Relaxed structures: Sn2CSi5

A uniaxial stress strained Sn2CSi5 along [010]. Positive strain is tensile. Indices refer to the conventional cell of the ordered crystal (Cmm2). The atoms and the rest of the lattice relaxed, so that the only stress is the imposed one.

Sn2CSi5 (Cmm2), relaxed in revPBE+D3(BJ) (CP2K):
{"group": "Cmm2", "cell": {"a": 7.508, "b": 7.684, "c": 5.484}, "sites": [["C", "2a", 0, 0, 0.9714], ["Si", "2b", 0, 0.5, 0.9602], ["Si", "4c", 0.25, 0.25, 0.5352], ["Si", "4d", 0.218, 0, 0.773], ["Sn", "4e", 0, 0.2359, 0.226]]}

Sn2CSi5 (Cmm2), -0.75% uniaxial strain along [010], relaxed in r2SCAN (VASP):
{"group": "Cmm2", "cell": {"a": 7.619, "b": 7.705, "c": 5.53}, "sites": [["C", "2a", 0, 0, 0.9723], ["Si", "2b", 0, 0.5, 0.964], ["Si", "4c", 0.25, 0.25, 0.5317], ["Si", "4d", 0.2196, 0, 0.7726], ["Sn", "4e", 0, 0.2346, 0.2275]]}

Sn2CSi5 (Cmm2), -0.75% uniaxial strain along [010], relaxed in PBEsol (VASP):
{"group": "Cmm2", "cell": {"a": 7.561, "b": 7.697, "c": 5.535}, "sites": [["C", "2a", 0, 0, 0.9753], ["Si", "2b", 0, 0.5, 0.9594], ["Si", "4c", 0.25, 0.25, 0.5339], ["Si", "4d", 0.2168, 0, 0.774], ["Sn", "4e", 0, 0.2348, 0.2248]]}

Sn2CSi5 (Cmm2), -0.75% uniaxial strain along [010], relaxed in PBE (ABINIT):
{"group": "Cmm2", "cell": {"a": 7.631, "b": 7.766, "c": 5.593}, "sites": [["C", "2a", 0, 0, 0.9719], ["Si", "2b", 0, 0.5, 0.9622], ["Si", "4c", 0.25, 0.25, 0.5341], ["Si", "4d", 0.2184, 0, 0.7732], ["Sn", "4e", 0, 0.2342, 0.2256]]}

Sn2CSi5 (Cmm2), -0.75% uniaxial strain along [010], relaxed in revPBE+D3(BJ) (CP2K):
{"group": "Cmm2", "cell": {"a": 7.522, "b": 7.625, "c": 5.491}, "sites": [["C", "2a", 0, 0, 0.972], ["Si", "2b", 0, 0.5, 0.958], ["Si", "4c", 0.25, 0.25, 0.5344], ["Si", "4d", 0.2174, 0, 0.7735], ["Sn", "4e", 0, 0.2367, 0.2271]]}

Sn2CSi5 (Cmm2), -1.5% uniaxial strain along [010], relaxed in r2SCAN (VASP):
{"group": "Cmm2", "cell": {"a": 7.627, "b": 7.646, "c": 5.546}, "sites": [["C", "2a", 0, 0, 0.9724], ["Si", "2b", 0, 0.5, 0.9621], ["Si", "4c", 0.25, 0.25, 0.5311], ["Si", "4d", 0.219, 0, 0.7733], ["Sn", "4e", 0, 0.235, 0.2283]]}

Sn2CSi5 (Cmm2), -1.5% uniaxial strain along [010], relaxed in PBEsol (VASP):
{"group": "Cmm2", "cell": {"a": 7.579, "b": 7.639, "c": 5.544}, "sites": [["C", "2a", 0, 0, 0.9755], ["Si", "2b", 0, 0.5, 0.9571], ["Si", "4c", 0.25, 0.25, 0.533], ["Si", "4d", 0.2162, 0, 0.7748], ["Sn", "4e", 0, 0.2356, 0.2259]]}

Sn2CSi5 (Cmm2), -1.5% uniaxial strain along [010], relaxed in PBE (ABINIT):
{"group": "Cmm2", "cell": {"a": 7.642, "b": 7.707, "c": 5.606}, "sites": [["C", "2a", 0, 0, 0.9721], ["Si", "2b", 0, 0.5, 0.9604], ["Si", "4c", 0.25, 0.25, 0.5334], ["Si", "4d", 0.2179, 0, 0.7738], ["Sn", "4e", 0, 0.2347, 0.2266]]}

Sn2CSi5 (Cmm2), -1.5% uniaxial strain along [010], relaxed in revPBE+D3(BJ) (CP2K):
{"group": "Cmm2", "cell": {"a": 7.552, "b": 7.568, "c": 5.489}, "sites": [["C", "2a", 0, 0, 0.9728], ["Si", "2b", 0, 0.5, 0.9552], ["Si", "4c", 0.25, 0.25, 0.5332], ["Si", "4d", 0.2167, 0, 0.7741], ["Sn", "4e", 0, 0.2378, 0.2287]]}

Sn2CSi5 (Cmm2), -2.25% uniaxial strain along [010], relaxed in r2SCAN (VASP):
{"group": "Cmm2", "cell": {"a": 7.588, "b": 7.631, "c": 5.56}, "sites": [["C", "2a", 0, 0, 0.0272], ["Si", "2b", 0, 0.5, 0.0396], ["Si", "4c", 0.25, 0.25, 0.4693], ["Si", "4e", 0, 0.2185, 0.2262], ["Sn", "4d", 0.2355, 0, 0.771]]}

Sn2CSi5 (Cmm2), -2.25% uniaxial strain along [010], relaxed in PBEsol (VASP):
{"group": "Cmm2", "cell": {"a": 7.581, "b": 7.582, "c": 5.561}, "sites": [["C", "2a", 0, 0, 0.0238], ["Si", "2b", 0, 0.5, 0.0452], ["Si", "4c", 0.25, 0.25, 0.4673], ["Si", "4e", 0, 0.2155, 0.2247], ["Sn", "4d", 0.2363, 0, 0.7735]]}

Sn2CSi5 (Cmm2), -2.25% uniaxial strain along [010], relaxed in PBE (ABINIT):
{"group": "Cmm2", "cell": {"a": 7.648, "b": 7.648, "c": 5.621}, "sites": [["C", "2a", 0, 0, 0.9725], ["Si", "2b", 0, 0.5, 0.9586], ["Si", "4c", 0.25, 0.25, 0.5329], ["Si", "4d", 0.2173, 0, 0.7743], ["Sn", "4e", 0, 0.2353, 0.2273]]}

Sn2CSi5 (Cmm2), -2.25% uniaxial strain along [010], relaxed in revPBE+D3(BJ) (CP2K):
{"group": "Cmm2", "cell": {"a": 7.51, "b": 7.557, "c": 5.502}, "sites": [["C", "2a", 0, 0, 0.0265], ["Si", "2b", 0, 0.5, 0.047], ["Si", "4c", 0.25, 0.25, 0.4673], ["Si", "4e", 0, 0.216, 0.2253], ["Sn", "4d", 0.2385, 0, 0.7706]]}

Sn2CSi5 (Cmm2), -2.25% uniaxial strain along [010], other dimensions held, relaxed in r2SCAN (VASP):
{"group": "Cmm2", "cell": {"a": 7.588, "b": 7.616, "c": 5.515}, "sites": [["C", "2a", 0, 0, 0.0267], ["Si", "2b", 0, 0.5, 0.0405], ["Si", "4c", 0.25, 0.25, 0.4689], ["Si", "4e", 0, 0.2182, 0.2261], ["Sn", "4d", 0.2357, 0, 0.7713]]}

Sn2CSi5 (Cmm2), -2.25% uniaxial strain along [010], other dimensions held, relaxed in PBEsol (VASP):
{"group": "Cmm2", "cell": {"a": 7.548, "b": 7.581, "c": 5.522}, "sites": [["C", "2a", 0, 0, 0.9776], ["Si", "2b", 0, 0.5, 0.9531], ["Si", "4c", 0.25, 0.25, 0.5334], ["Si", "4d", 0.2149, 0, 0.7753], ["Sn", "4e", 0, 0.2369, 0.2259]]}

Sn2CSi5 (Cmm2), -2.25% uniaxial strain along [010], other dimensions held, relaxed in PBE (ABINIT):
{"group": "Cmm2", "cell": {"a": 7.628, "b": 7.648, "c": 5.577}, "sites": [["C", "2a", 0, 0, 0.9732], ["Si", "2b", 0, 0.5, 0.9576], ["Si", "4c", 0.25, 0.25, 0.5332], ["Si", "4d", 0.2171, 0, 0.7744], ["Sn", "4e", 0, 0.2355, 0.227]]}

Sn2CSi5 (Cmm2), -2.25% uniaxial strain along [010], other dimensions held, relaxed in revPBE+D3(BJ) (CP2K):
{"group": "Cmm2", "cell": {"a": 7.507, "b": 7.51, "c": 5.484}, "sites": [["C", "2a", 0, 0, 0.9738], ["Si", "2b", 0, 0.5, 0.9533], ["Si", "4c", 0.25, 0.25, 0.5333], ["Si", "4d", 0.216, 0, 0.7744], ["Sn", "4e", 0, 0.2383, 0.2287]]}
